Relaxed structures: TiPt3

In TiPt3, one Pt atom in 24 was replaced by Si or Mo. All runs used one cell of 32 atoms, in which the atoms and the lattice relaxed.

Si substituting for Pt in TiPt3 (Pm-3m), 1 in 24, relaxed in r2SCAN (our DFT code):
{"group": "P4/mmm", "cell": {"a": 7.865, "c": 7.772}, "sites": [["Pt", "1b", 0, 0, 0.5], ["Pt", "1c", 0.5, 0.5, 0], ["Pt", "1d", 0.5, 0.5, 0.5], ["Pt", "2e", 0, 0.5, 0.5], ["Pt", "2f", 0, 0.5, 0], ["Pt", "8s", 0, 0.2478, 0.2408], ["Pt", "8t", 0.2493, 0.5, 0.2516], ["Si", "1a", 0, 0, 0], ["Ti", "4j", 0.2557, 0.2557, 0], ["Ti", "4k", 0.2486, 0.2486, 0.5]]}

Si substituting for Pt in TiPt3 (Pm-3m), 1 in 24, relaxed in PBEsol (our DFT code):
{"group": "P4/mmm", "cell": {"a": 7.817, "c": 7.74}, "sites": [["Pt", "1b", 0, 0, 0.5], ["Pt", "1c", 0.5, 0.5, 0], ["Pt", "1d", 0.5, 0.5, 0.5], ["Pt", "2e", 0, 0.5, 0.5], ["Pt", "2f", 0, 0.5, 0], ["Pt", "8s", 0, 0.2482, 0.2421], ["Pt", "8t", 0.2494, 0.5, 0.2514], ["Si", "1a", 0, 0, 0], ["Ti", "4j", 0.2551, 0.2551, 0], ["Ti", "4k", 0.2487, 0.2487, 0.5]]}

Si substituting for Pt in TiPt3 (Pm-3m), 1 in 24, relaxed in r2SCAN+SOC (our DFT code):
{"group": "P4/mmm", "cell": {"a": 7.856, "c": 7.773}, "sites": [["Pt", "1b", 0, 0, 0.5], ["Pt", "1c", 0.5, 0.5, 0], ["Pt", "1d", 0.5, 0.5, 0.5], ["Pt", "2e", 0, 0.5, 0.5], ["Pt", "2f", 0, 0.5, 0], ["Pt", "8s", 0, 0.2478, 0.2412], ["Pt", "8t", 0.2493, 0.5, 0.2516], ["Si", "1a", 0, 0, 0], ["Ti", "4j", 0.2553, 0.2553, 0], ["Ti", "4k", 0.2487, 0.2487, 0.5]]}

Si substituting for Pt in TiPt3 (Pm-3m), 1 in 24, relaxed in HSE06 (our DFT code):
{"group": "P4/mmm", "cell": {"a": 7.848, "c": 7.733}, "sites": [["Pt", "1b", 0, 0, 0.5], ["Pt", "1c", 0.5, 0.5, 0], ["Pt", "1d", 0.5, 0.5, 0.5], ["Pt", "2e", 0, 0.5, 0.5], ["Pt", "2f", 0, 0.5, 0], ["Pt", "8s", 0, 0.2483, 0.2394], ["Pt", "8t", 0.2493, 0.5, 0.2518], ["Si", "1a", 0, 0, 0], ["Ti", "4j", 0.2561, 0.2561, 0], ["Ti", "4k", 0.2479, 0.2479, 0.5]]}

Si substituting for Pt in TiPt3 (Pm-3m), 1 in 24, relaxed in rev-vdW-DF2 (CP2K):
{"group": "P4/mmm", "cell": {"a": 7.882, "c": 7.801}, "sites": [["Pt", "1b", 0, 0, 0.5], ["Pt", "1c", 0.5, 0.5, 0], ["Pt", "1d", 0.5, 0.5, 0.5], ["Pt", "2e", 0, 0.5, 0.5], ["Pt", "2f", 0, 0.5, 0], ["Pt", "8s", 0, 0.2482, 0.2425], ["Pt", "8t", 0.2494, 0.5, 0.2513], ["Si", "1a", 0, 0, 0], ["Ti", "4j", 0.2553, 0.2553, 0], ["Ti", "4k", 0.2489, 0.2489, 0.5]]}

Mo substituting for Pt in TiPt3 (Pm-3m), 1 in 24, relaxed in r2SCAN (our DFT code):
{"group": "P4/mmm", "cell": {"a": 7.811, "c": 7.9}, "sites": [["Mo", "1a", 0, 0, 0], ["Pt", "1b", 0, 0, 0.5], ["Pt", "1c", 0.5, 0.5, 0], ["Pt", "1d", 0.5, 0.5, 0.5], ["Pt", "2e", 0, 0.5, 0.5], ["Pt", "2f", 0, 0.5, 0], ["Pt", "8s", 0, 0.2506, 0.2491], ["Pt", "8t", 0.2499, 0.5, 0.2516], ["Ti", "4j", 0.2446, 0.2446, 0], ["Ti", "4k", 0.2501, 0.2501, 0.5]]}

Mo substituting for Pt in TiPt3 (Pm-3m), 1 in 24, relaxed in PBEsol (our DFT code):
{"group": "P4/mmm", "cell": {"a": 7.77, "c": 7.852}, "sites": [["Mo", "1a", 0, 0, 0], ["Pt", "1b", 0, 0, 0.5], ["Pt", "1c", 0.5, 0.5, 0], ["Pt", "1d", 0.5, 0.5, 0.5], ["Pt", "2e", 0, 0.5, 0.5], ["Pt", "2f", 0, 0.5, 0], ["Pt", "8s", 0, 0.2505, 0.2492], ["Pt", "8t", 0.2498, 0.5, 0.2514], ["Ti", "4j", 0.245, 0.245, 0], ["Ti", "4k", 0.2501, 0.2501, 0.5]]}

Mo substituting for Pt in TiPt3 (Pm-3m), 1 in 24, relaxed in r2SCAN+SOC (our DFT code):
{"group": "P4/mmm", "cell": {"a": 7.808, "c": 7.893}, "sites": [["Mo", "1a", 0, 0, 0], ["Pt", "1b", 0, 0, 0.5], ["Pt", "1c", 0.5, 0.5, 0], ["Pt", "1d", 0.5, 0.5, 0.5], ["Pt", "2e", 0, 0.5, 0.5], ["Pt", "2f", 0, 0.5, 0], ["Pt", "8s", 0, 0.2506, 0.2492], ["Pt", "8t", 0.2498, 0.5, 0.2514], ["Ti", "4j", 0.2448, 0.2448, 0], ["Ti", "4k", 0.2501, 0.2501, 0.5]]}

Mo substituting for Pt in TiPt3 (Pm-3m), 1 in 24, relaxed in HSE06 (our DFT code):
{"group": "P4/mmm", "cell": {"a": 7.782, "c": 7.883}, "sites": [["Mo", "1a", 0, 0, 0], ["Pt", "1b", 0, 0, 0.5], ["Pt", "1c", 0.5, 0.5, 0], ["Pt", "1d", 0.5, 0.5, 0.5], ["Pt", "2e", 0, 0.5, 0.5], ["Pt", "2f", 0, 0.5, 0], ["Pt", "8s", 0, 0.2508, 0.249], ["Pt", "8t", 0.2499, 0.5, 0.2519], ["Ti", "4j", 0.2436, 0.2436, 0], ["Ti", "4k", 0.2502, 0.2502, 0.5]]}

Mo substituting for Pt in TiPt3 (Pm-3m), 1 in 24, relaxed in rev-vdW-DF2 (CP2K):
{"group": "P4/mmm", "cell": {"a": 7.833, "c": 7.913}, "sites": [["Mo", "1a", 0, 0, 0], ["Pt", "1b", 0, 0, 0.5], ["Pt", "1c", 0.5, 0.5, 0], ["Pt", "1d", 0.5, 0.5, 0.5], ["Pt", "2e", 0, 0.5, 0.5], ["Pt", "2f", 0, 0.5, 0], ["Pt", "8s", 0, 0.2504, 0.2491], ["Pt", "8t", 0.2498, 0.5, 0.2514], ["Ti", "4j", 0.2451, 0.2451, 0], ["Ti", "4k", 0.2501, 0.2501, 0.5]]}
